Relaxed structures: Ba2WReO6

One point defect at a time was put into Ba2WReO6: O vacancy; Ba vacancy. The perfect cell has 30 atoms. Its lattice was held, and the atoms relaxed.

A neutral O vacancy in Ba2WReO6 (Fm-3m), 30-atom cell, relaxed in PBEsol (VASP):
{"group": "Fmm2", "cell": {"a": 8.031, "b": 24.094, "c": 8.031}, "sites": [["Ba", "8b", 0.25, 0.25, 0.0828], ["Ba", "16e", 0.245, 0.0824, 0.5842], ["O", "4a", 0, 0, 0.5897], ["O", "8c", 0, 0.0813, 0.8427], ["O", "8c", 0, 0.0839, 0.3269], ["O", "8c", 0, 0.167, 0.5795], ["O", "8c", 0, 0.1671, 0.087], ["O", "8c", 0, 0.2489, 0.3322], ["O", "8d", 0.2469, 0, 0.833], ["O", "16e", 0.2465, 0.1661, 0.3336], ["Re", "4a", 0, 0, 0.3177], ["Re", "8c", 0, 0.1658, 0.8353], ["W", "4a", 0, 0, 0.8394], ["W", "8c", 0, 0.1659, 0.3318]]}

A neutral Ba vacancy in Ba2WReO6 (Fm-3m), 30-atom cell, relaxed in PBEsol (VASP):
{"group": "I-4m2", "cell": {"a": 5.679, "c": 24.094}, "sites": [["Ba", "2c", 0, 0.5, 0.25], ["Ba", "4f", 0, 0.5, 0.0841], ["Ba", "4f", 0, 0.5, 0.5878], ["O", "4e", 0, 0, 0.0855], ["O", "4e", 0, 0, 0.2494], ["O", "4e", 0, 0, 0.4168], ["O", "8g", 0.2466, 0.2466, 0.5], ["O", "16j", 0.2441, 0.2498, 0.1667], ["Re", "2a", 0, 0, 0], ["Re", "4e", 0, 0, 0.3311], ["W", "2b", 0, 0, 0.5], ["W", "4e", 0, 0, 0.17]]}
